Relaxed structures: Ti4Ni4GeSi3

Shear strain was applied to Ti4Ni4GeSi3 between [010] and [001]. The strain is the decrease of the right angle between them, in hundredths of a radian. Indices refer to the conventional cell of the ordered crystal (Pm). Only the atoms relaxed in the strained cells.

Ti4Ni4GeSi3 (Pm), +2.25% shear strain between [010] and [001], relaxed in PBEsol (Quantum ESPRESSO):
12
Lattice="-0.0003 -0.0282 6.1144 -3.6433 -0.041 0 -0.0785 -6.9855 0" pbc="T T T"
Ti -0.023 -1.283 0.17
Ni -3.674 -3.958 0.864
Si -1.847 -2.674 1.438
Si -3.706 -6.176 1.614
Ni -1.81 -0.444 2.159
Ti -1.884 -4.79 2.913
Ti -3.66 -2.288 3.188
Ni -0.089 -6.539 3.89
Ge -1.836 -0.906 4.516
Si -0.054 -4.36 4.677
Ni -1.874 -3.164 5.278
Ti -1.877 -5.748 5.979

Ti4Ni4GeSi3 (Pm), +2.25% shear strain between [010] and [001], relaxed in LDA (CP2K):
12
Lattice="-0.0003 -0.028 6.0606 -3.6016 -0.0405 0 -0.0776 -6.9061 0.0002" pbc="T T T"
Ti -0.023 -1.271 0.166
Ni -3.631 -3.914 0.852
Si -1.825 -2.649 1.427
Si -3.663 -6.111 1.599
Ni -1.788 -0.44 2.145
Ti -1.862 -4.739 2.888
Ti -3.618 -2.256 3.161
Ni -0.089 -6.467 3.853
Ge -1.816 -0.89 4.477
Si -0.054 -4.305 4.634
Ni -1.853 -3.126 5.236
Ti -1.855 -5.68 5.926

Ti4Ni4GeSi3 (Pm), +4.5% shear strain between [010] and [001], relaxed in PBEsol (Quantum ESPRESSO):
12
Lattice="-0.0006 -0.0282 6.1144 -3.6433 -0.082 0 -0.1571 -6.9855 0" pbc="T T T"
Ti -0.045 -1.283 0.171
Ni -3.704 -3.998 0.863
Si -1.871 -2.694 1.439
Si -3.769 -6.216 1.613
Ni -1.798 -0.463 2.16
Ti -1.946 -4.811 2.912
Ti -3.676 -2.328 3.188
Ni -0.178 -6.54 3.889
Ge -1.851 -0.927 4.517
Si -0.109 -4.36 4.676
Ni -1.926 -3.186 5.279
Ti -1.932 -5.768 5.979

Ti4Ni4GeSi3 (Pm), +4.5% shear strain between [010] and [001], relaxed in LDA (CP2K):
12
Lattice="-0.0006 -0.028 6.0606 -3.6016 -0.0811 0 -0.1553 -6.9061 0.0002" pbc="T T T"
Ti -0.046 -1.272 0.167
Ni -3.66 -3.954 0.851
Si -1.849 -2.668 1.428
Si -3.725 -6.151 1.598
Ni -1.776 -0.459 2.146
Ti -1.924 -4.76 2.887
Ti -3.634 -2.296 3.161
Ni -0.177 -6.468 3.852
Ge -1.831 -0.911 4.478
Si -0.108 -4.306 4.633
Ni -1.906 -3.147 5.237
Ti -1.909 -5.7 5.926

Ti4Ni4GeSi3 (Pm), +6.75% shear strain between [010] and [001], relaxed in PBEsol (Quantum ESPRESSO):
12
Lattice="-0.0009 -0.0282 6.1144 -3.6433 -0.123 0 -0.2356 -6.9855 0" pbc="T T T"
Ti -0.068 -1.283 0.172
Ni -3.734 -4.038 0.861
Si -1.896 -2.713 1.441
Si -3.832 -6.255 1.611
Ni -1.787 -0.482 2.162
Ti -2.008 -4.832 2.911
Ti -3.693 -2.368 3.189
Ni -0.267 -6.542 3.887
Ge -1.866 -0.95 4.519
Si -0.163 -4.361 4.674
Ni -1.979 -3.208 5.281
Ti -1.987 -5.787 5.977

Ti4Ni4GeSi3 (Pm), +6.75% shear strain between [010] and [001], relaxed in r2SCAN (VASP):
12
Lattice="-0.001 -0.029 6.1593 -3.6617 -0.1234 0 -0.2368 -7.0053 0.0008" pbc="T T T"
Ti -0.069 -1.291 0.171
Ni -3.756 -4.054 0.863
Si -1.907 -2.729 1.447
Si -3.852 -6.28 1.628
Ni -1.798 -0.488 2.179
Ti -2.018 -4.849 2.94
Ti -3.712 -2.373 3.203
Ni -0.264 -6.553 3.91
Ge -1.875 -0.946 4.55
Si -0.163 -4.367 4.713
Ni -1.987 -3.217 5.326
Ti -1.996 -5.799 6.031

Ti4Ni4GeSi3 (Pm), +6.75% shear strain between [010] and [001], relaxed in LDA (CP2K):
12
Lattice="-0.0009 -0.028 6.0606 -3.6016 -0.1216 0 -0.2329 -6.9061 0.0002" pbc="T T T"
Ti -0.069 -1.272 0.168
Ni -3.689 -3.993 0.85
Si -1.873 -2.688 1.43
Si -3.786 -6.19 1.596
Ni -1.764 -0.478 2.148
Ti -1.986 -4.781 2.886
Ti -3.65 -2.335 3.162
Ni -0.266 -6.469 3.85
Ge -1.847 -0.933 4.48
Si -0.162 -4.307 4.631
Ni -1.958 -3.169 5.238
Ti -1.963 -5.719 5.924
